Computed properties of WSnS3Se (Pmm2)

The starting structure is that of WS2 (P6_3/mmc), with 1/2 of the W replaced by Sn and 1/4 of the S replaced by Se in one ordered arrangement.

We optimised the atoms and lattice with plane-wave rVV10 in our DFT code, keeping the symmetry. We then ran TASK (VASP) and the hybrid HSE06 (our DFT code) on the result.

Computing times, on virtual CPUs of a shared AMD EPYC server
Method | k-points | One run
rVV10 (our DFT code) | 10×3×5 | 71 s on 1 CPU
TASK (VASP) | 10×3×5 | not given
HSE06 (our DFT code) | 10×3×5 | 99 s on 8 CPUs
HSE03 (our DFT code) | 10×3×5 | 69 s on 8 CPUs
One run is the wall time to compute the 12-atom cell from scratch, at fixed geometry with those k-points, plus any analysis of its bands, orbitals and charges, which differs between methods.

The formation energy's elemental references include the S8 molecule. HSE06 tends to make a metal's bands too wide and its moments too large, so a GGA is often nearer to measurement. TASK is a meta-GGA for band gaps, whose exchange depends strongly on the kinetic energy density, with LDA correlation. The density of states is a broadened average over interpolated bands, and can be 20% or more from the value at the Fermi level itself. The geometry comes from the rVV10 functional, which tends to make lattice constants too large, by up to about 3%. The k-mesh alone can make changes of about 3% in the density of states, so its trend here is hardly resolved.

data_WSnS3Se
_symmetry_space_group_name_H-M 'Pmm2'
_symmetry_Int_Tables_number 25
_cell_length_a 3.452
_cell_length_b 11.26
_cell_length_c 6.855
_cell_angle_alpha 90
_cell_angle_beta 90
_cell_angle_gamma 90
loop_
_atom_site_label
_atom_site_fract_x
_atom_site_fract_y
_atom_site_fract_z
S1 0.5 0.3654 0.8368
S2 0.5 0.1368 0.1588
S3 0 0.3641 0.4356
Se1 0 0.1449 0.5678
Sn1 0.5 0 0.8345
Sn2 0.5 0.5 0.1798
W1 0 0 0.2855
W2 0 0.5 0.7025

At 0 K, rVV10 finds almost no stiffness against one strain.

Method | Formation energy (eV/atom) | Density of states within 0.4 eV of E_F (states/eV per atom)
rVV10 | −0.359 | 0.38
TASK | n/a | 0.31
HSE06 | n/a | 0.27

r2SCAN+rVV10 in our DFT code has no result, as its relaxation didn't settle in 14 steps. r2SCAN+rVV10 in the program VASP has no result, as its relaxation didn't settle in 14 steps.